Relaxed structures: HfZr3Ti4N4

One point defect at a time was put into HfZr3Ti4N4: N vacancy (next to 4 Ti and 2 Zr); N vacancy (next to 5 Ti and 1 Zr); Zr interstitial. The perfect cell has 24 atoms. Its lattice was held, and the atoms relaxed.

HfZr3Ti4N4 (Pm), relaxed in r2SCAN+rVV10:
{"group": "Pm", "cell": {"a": 5.15, "b": 3.157, "c": 10.357, "beta": 92.26}, "sites": [["Hf", "1a", 0.7189, 0, 0.1521], ["N", "1a", 0.9811, 0, 0.988], ["N", "1a", 0.9873, 0, 0.5099], ["N", "1b", 0.5127, 0.5, 0.7379], ["N", "1b", 0.5189, 0.5, 0.2588], ["Ti", "1a", 0.6998, 0, 0.6475], ["Ti", "1b", 0.1986, 0.5, 0.6007], ["Ti", "1b", 0.79, 0.5, 0.895], ["Ti", "1b", 0.7997, 0.5, 0.4096], ["Zr", "1a", 0.2877, 0, 0.843], ["Zr", "1a", 0.2918, 0, 0.3602], ["Zr", "1b", 0.2135, 0.5, 0.0971]]}

A neutral N vacancy (next to 4 Ti and 2 Zr) in HfZr3Ti4N4 (Pm), 24-atom cell, relaxed in r2SCAN:
23
Lattice="5.1611 -3.1639 0.1012 -5.1611 -3.1639 -0.1012 -0.2002 -3.1639 -10.374" pbc="T T T"
Zr -1.28 -7.91 -9.389
Zr -1.288 -4.746 -9.389
Hf -3.887 -6.328 -8.859
Hf 1.275 -6.328 -8.758
N -2.832 -4.746 -7.743
N 2.341 -4.746 -7.641
Zr -1.628 -6.326 -6.673
Zr -1.628 -3.166 -6.673
Ti -4.244 -4.746 -6.194
Ti 0.92 -4.746 -6.1
N -0.047 -6.339 -5.095
N -0.047 -3.152 -5.095
Ti -1.037 -4.746 -4.135
Ti 4.075 -4.746 -4.036
Ti 1.465 -6.232 -3.676
Ti 1.465 -3.26 -3.676
N 2.477 -4.746 -2.657
Zr -1.525 -3.124 -1.63
Zr 3.636 -3.204 -1.529
Ti 1.051 -4.746 -1.092
Ti 1.027 -1.582 -1.076
N -5.059 -3.157 -0.216
N 0.102 -3.171 -0.115

A neutral N vacancy (next to 4 Ti and 2 Zr) in HfZr3Ti4N4 (Pm), 24-atom cell, relaxed in PBEsol:
23
Lattice="5.1246 -3.1402 0.103 -5.1246 -3.1402 -0.103 -0.2039 -3.1402 -10.2962" pbc="T T T"
Zr -1.271 -7.85 -9.319
Zr -1.278 -4.71 -9.319
Hf -3.863 -6.281 -8.796
Hf 1.261 -6.28 -8.693
N -2.808 -4.71 -7.685
N 2.327 -4.71 -7.58
Zr -1.626 -6.277 -6.619
Zr -1.626 -3.143 -6.619
Ti -4.217 -4.71 -6.15
Ti 0.908 -4.71 -6.055
N -0.053 -6.289 -5.057
N -0.053 -3.131 -5.057
Ti -1.033 -4.71 -4.097
Ti 4.043 -4.71 -4
Ti 1.45 -6.192 -3.648
Ti 1.45 -3.229 -3.648
N 2.459 -4.71 -2.636
Zr -1.514 -3.105 -1.62
Zr 3.61 -3.175 -1.517
Ti 1.046 -4.71 -1.089
Ti 1.024 -1.57 -1.075
N -5.025 -3.135 -0.218
N 0.099 -3.145 -0.115

A neutral N vacancy (next to 4 Ti and 2 Zr) in HfZr3Ti4N4 (Pm), 24-atom cell, relaxed in r2SCAN+rVV10:
23
Lattice="5.1491 -3.1573 0.1024 -5.1491 -3.1573 -0.1024 -0.2024 -3.1573 -10.3553" pbc="T T T"
Zr -1.282 -7.893 -9.373
Zr -1.289 -4.736 -9.374
Hf -3.882 -6.314 -8.843
Hf 1.267 -6.315 -8.741
N -2.827 -4.736 -7.729
N 2.333 -4.736 -7.627
Zr -1.625 -6.313 -6.662
Zr -1.625 -3.159 -6.662
Ti -4.233 -4.736 -6.183
Ti 0.918 -4.736 -6.088
N -0.048 -6.325 -5.085
N -0.048 -3.147 -5.085
Ti -1.042 -4.736 -4.127
Ti 4.061 -4.736 -4.029
Ti 1.46 -6.224 -3.667
Ti 1.46 -3.248 -3.667
N 2.47 -4.736 -2.652
Zr -1.52 -3.119 -1.629
Zr 3.629 -3.196 -1.526
Ti 1.052 -4.736 -1.088
Ti 1.03 -1.579 -1.075
N -5.047 -3.151 -0.218
N 0.102 -3.164 -0.116

A neutral N vacancy (next to 5 Ti and 1 Zr) in HfZr3Ti4N4 (Pm), 24-atom cell, relaxed in r2SCAN:
23
Lattice="5.1611 -3.1639 0.1012 -5.1611 -3.1639 -0.1012 -0.2002 -3.1639 -10.374" pbc="T T T"
Zr -1.282 -7.91 -9.393
Zr -1.282 -4.745 -9.393
Hf -3.873 -6.328 -8.863
Hf 1.284 -6.328 -8.751
N -2.801 -4.745 -7.752
N 2.36 -4.747 -7.651
Zr -1.651 -3.164 -6.655
Zr -1.623 -6.328 -6.632
Ti -4.221 -4.862 -6.246
Ti 0.94 -4.63 -6.145
N -0.039 -3.164 -5.083
Ti -1.126 -4.622 -4.121
Ti 4.035 -4.87 -4.019
Ti 1.485 -6.328 -3.655
Ti 1.489 -3.164 -3.647
N -2.728 -4.748 -2.758
N 2.433 -4.744 -2.657
Zr -1.526 -3.164 -1.65
Zr 3.65 -3.164 -1.589
Ti 1.058 -4.746 -1.061
Ti 1.058 -1.581 -1.061
N -5.074 -3.164 -0.229
N 0.108 -3.164 -0.118

A neutral N vacancy (next to 5 Ti and 1 Zr) in HfZr3Ti4N4 (Pm), 24-atom cell, relaxed in PBEsol:
23
Lattice="5.1246 -3.1402 0.103 -5.1246 -3.1402 -0.103 -0.2039 -3.1402 -10.2962" pbc="T T T"
Zr -1.271 -7.85 -9.319
Zr -1.271 -4.711 -9.319
Hf -3.843 -6.28 -8.806
Hf 1.278 -6.28 -8.69
N -2.779 -4.711 -7.692
N 2.346 -4.71 -7.589
Zr -1.616 -6.28 -6.58
Zr -1.641 -3.14 -6.599
Ti -4.192 -4.814 -6.2
Ti 0.933 -4.607 -6.097
N -0.042 -3.14 -5.047
Ti -1.119 -4.597 -4.086
Ti 4.006 -4.823 -3.983
Ti 1.466 -6.28 -3.629
Ti 1.47 -3.14 -3.621
N -2.708 -4.71 -2.742
N 2.417 -4.711 -2.639
Zr -1.525 -3.14 -1.636
Zr 3.61 -3.14 -1.57
Ti 1.049 -4.712 -1.062
Ti 1.049 -1.569 -1.062
N -5.045 -3.14 -0.229
N 0.101 -3.14 -0.117

A neutral N vacancy (next to 5 Ti and 1 Zr) in HfZr3Ti4N4 (Pm), 24-atom cell, relaxed in r2SCAN+rVV10:
23
Lattice="5.1491 -3.1573 0.1024 -5.1491 -3.1573 -0.1024 -0.2024 -3.1573 -10.3553" pbc="T T T"
Zr -1.284 -7.894 -9.378
Zr -1.284 -4.735 -9.378
Hf -3.869 -6.315 -8.847
Hf 1.276 -6.315 -8.733
N -2.797 -4.736 -7.738
N 2.352 -4.736 -7.636
Zr -1.616 -6.315 -6.621
Zr -1.645 -3.157 -6.645
Ti -4.211 -4.847 -6.233
Ti 0.938 -4.625 -6.13
N -0.04 -3.157 -5.074
Ti -1.126 -4.617 -4.115
Ti 4.023 -4.855 -4.013
Ti 1.474 -6.315 -3.65
Ti 1.481 -3.157 -3.638
N -2.723 -4.737 -2.755
N 2.426 -4.735 -2.653
Zr -1.522 -3.157 -1.649
Zr 3.643 -3.157 -1.586
Ti 1.059 -4.736 -1.058
Ti 1.059 -1.579 -1.058
N -5.062 -3.157 -0.23
N 0.108 -3.157 -0.118

A neutral Zr interstitial in HfZr3Ti4N4 (Pm), 24-atom cell, relaxed in r2SCAN:
25
Lattice="5.1611 -3.1639 0.1012 -5.1611 -3.1639 -0.1012 -0.2002 -3.1639 -10.374" pbc="T T T"
Zr -1.345 -7.828 -9.583
Zr -1.334 -4.655 -9.607
Hf -3.945 -6.253 -9.009
Hf 1.237 -6.227 -8.995
N -2.809 -4.659 -8.016
N 2.29 -4.656 -7.842
Zr -1.666 -6.242 -6.892
Zr -1.712 -3.069 -6.909
Zr -4.31 -4.612 -6.484
Ti 0.833 -4.684 -6.382
N -0.112 -3.137 -5.355
N -0.093 -6.18 -5.228
Ti -1.146 -4.588 -4.379
Ti 1.797 -3.099 -4.37
Ti 4.011 -4.749 -4.268
Ti 1.374 -6.24 -3.732
N -2.82 -4.751 -2.964
N 2.347 -4.573 -2.868
Ti 0.676 -3.081 -2.707
Zr -1.719 -3.08 -1.81
Zr 3.666 -3.076 -1.793
Ti 1.162 -4.776 -1.009
Ti 1.16 -1.379 -1.01
N 0.058 -3.083 -0.398
N 0.003 -6.235 -0.239

A neutral Zr interstitial in HfZr3Ti4N4 (Pm), 24-atom cell, relaxed in PBEsol:
25
Lattice="5.1246 -3.1402 0.103 -5.1246 -3.1402 -0.103 -0.2039 -3.1402 -10.2962" pbc="T T T"
Zr -1.34 -7.767 -9.514
Zr -1.327 -4.624 -9.541
Hf -3.925 -6.206 -8.942
Hf 1.223 -6.181 -8.924
N -2.785 -4.623 -7.959
N 2.275 -4.623 -7.78
Zr -1.658 -6.193 -6.844
Zr -1.708 -3.047 -6.845
Zr -4.282 -4.576 -6.44
Ti 0.824 -4.653 -6.33
N -0.105 -3.111 -5.307
N -0.112 -6.139 -5.192
Ti 1.801 -3.078 -4.351
Ti -1.136 -4.555 -4.337
Ti 3.989 -4.709 -4.225
Ti 1.36 -6.192 -3.715
N -2.806 -4.714 -2.948
N 2.327 -4.54 -2.847
Ti 0.66 -3.056 -2.683
Zr -1.715 -3.057 -1.799
Zr 3.639 -3.053 -1.782
Ti 1.155 -4.738 -1.003
Ti 1.154 -1.369 -1.004
N 0.054 -3.061 -0.388
N 0 -6.187 -0.237

A neutral Zr interstitial in HfZr3Ti4N4 (Pm), 24-atom cell, relaxed in r2SCAN+rVV10:
25
Lattice="5.1491 -3.1573 0.1024 -5.1491 -3.1573 -0.1024 -0.2024 -3.1573 -10.3553" pbc="T T T"
Zr -1.347 -7.811 -9.568
Zr -1.336 -4.647 -9.593
Hf -3.942 -6.24 -8.991
Hf 1.23 -6.215 -8.977
N -2.803 -4.649 -8.003
N 2.284 -4.647 -7.827
Zr -1.66 -6.229 -6.882
Zr -1.707 -3.063 -6.897
Zr -4.298 -4.602 -6.471
Ti 0.832 -4.676 -6.369
N -0.112 -3.131 -5.342
N -0.097 -6.168 -5.218
Ti -1.148 -4.579 -4.371
Ti 1.794 -3.093 -4.363
Ti 3.999 -4.738 -4.259
Ti 1.367 -6.227 -3.724
N -2.817 -4.742 -2.96
N 2.339 -4.562 -2.863
Ti 0.668 -3.074 -2.701
Zr -1.717 -3.073 -1.808
Zr 3.66 -3.07 -1.791
Ti 1.163 -4.765 -1.006
Ti 1.161 -1.377 -1.007
N 0.06 -3.077 -0.399
N 0.004 -6.221 -0.239
